Relaxed structures: PbSnO2

Biaxial strain was applied to PbSnO2 in the (001) plane. Positive strain is tensile. The atoms and the rest of the lattice relaxed, so that the only stress is the imposed one.

PbSnO2 (P4mm), +1.2% biaxial strain in the (001) plane, relaxed in rev-vdW-DF2 (VASP):
{"group": "P4mm", "cell": {"a": 3.968, "c": 4.868}, "sites": [["O", "2c", 0, 0.5, 0.0133], ["Pb", "1a", 0, 0, 0.7473], ["Sn", "1b", 0.5, 0.5, 0.226]]}

PbSnO2 (P4mm), +2.4% biaxial strain in the (001) plane, relaxed in rev-vdW-DF2 (VASP):
{"group": "P4mm", "cell": {"a": 4.015, "c": 4.799}, "sites": [["O", "2c", 0, 0.5, 0.0134], ["Pb", "1a", 0, 0, 0.7475], ["Sn", "1b", 0.5, 0.5, 0.2256]]}

PbSnO2 (P4mm), +3.6% biaxial strain in the (001) plane, relaxed in rev-vdW-DF2 (VASP):
{"group": "P4mm", "cell": {"a": 4.062, "c": 4.726}, "sites": [["O", "2c", 0, 0.5, 0.0136], ["Pb", "1a", 0, 0, 0.7475], ["Sn", "1b", 0.5, 0.5, 0.2252]]}

PbSnO2 (P4mm), +3.6% biaxial strain in the (001) plane, other dimensions held, relaxed in rev-vdW-DF2 (VASP):
{"group": "P4mm", "cell": {"a": 4.062, "c": 4.938}, "sites": [["O", "2c", 0, 0.5, 0.0121], ["Pb", "1a", 0, 0, 0.7578], ["Sn", "1b", 0.5, 0.5, 0.2179]]}
